Crystal record: Ge5CdSe4Te2 (Pmm2)

Ge5CdSe4Te2 was derived from Pb5SnSe4Te2 (Pm; itself made from PbSe by substitution) by replacing Pb by Hg, then replacing Hg by Ge, then replacing Sn by Cd.

Method
Structure relaxed by r2SCAN in the program VASP. Relaxed separately: PBEsol (GPAW) and the machine-learned potential PET-OMAD-S.

Computing times, on virtual CPUs of a shared AMD EPYC server
Method | k-points | One run
r2SCAN (VASP) | 6×9×6 | not given
PBEsol (GPAW) | 6×9×6 | 2.8 min on 8 CPUs
rMS-RPBEl (VASP) | 6×9×6 | not given
PET-OMAD-S | n/a | under 1 s on 1 CPU
One run is the wall time to compute the 12-atom cell from scratch, at fixed geometry with those k-points, plus any analysis of its bands, orbitals and charges, which differs between methods.

A machine-learned potential finds that this structure, once disturbed, distorts and gains at least 146 meV per atom. Optical values are for the mean permittivity over polarisations, from direct transitions, broadened by 0.1 eV or more, and lack excitons, local fields and phonons. They have a k-mesh of their own (8×12×8), which can leave them a few per cent off. Free electrons have Gaussian fillings of 0.2 eV here, and an assumed damping of 0.1 eV. In tests on known metals, the reflectance of orange or red light was typically 5 points off, but up to 30 in coloured ones such as copper and gold.

Structure
The crystal is orthorhombic (Pmm2). Its primitive cell in POSCAR format:
Ge5CdSe4Te2
1.0
6.4654 0 -1.3221
0 3.7239 0
-4.0879 0 12.9481
Se Cd Te Ge
4 1 2 5
Direct
0.002 0.5 0.2901
0.3224 0.5 0.625
0.6718 0.5 0.9599
0.3453 0.5 0.125
0.652 0 0.625
0.0143 0.5 0.8009
0.6626 0.5 0.4491
0.9948 0 0.9681
0.3085 0 0.2819
0.0186 0 0.455
0.3586 0 0.795
0.6492 0 0.125

Properties
Property | Method and value
Formation energy (eV/atom) | r2SCAN gives 0.042, PBEsol gives −0.052, PET-OMAD-S gives −0.059
Volume per atom (Å³) | r2SCAN gives 24.30, PBEsol gives 23.08, PET-OMAD-S gives 23.24
Reflectance at 589 nm (%) | r2SCAN gives 55.6, PBEsol gives 56.2
Refractive index at 589 nm | r2SCAN gives 3.91, PBEsol gives 3.64

It has no band gap in r2SCAN.

Stability
At 0 K, PET-OMAD-S finds it unstable, with imaginary vibration at the zone centre (down to 116i cm⁻¹). In r2SCAN it is unstable against its elements.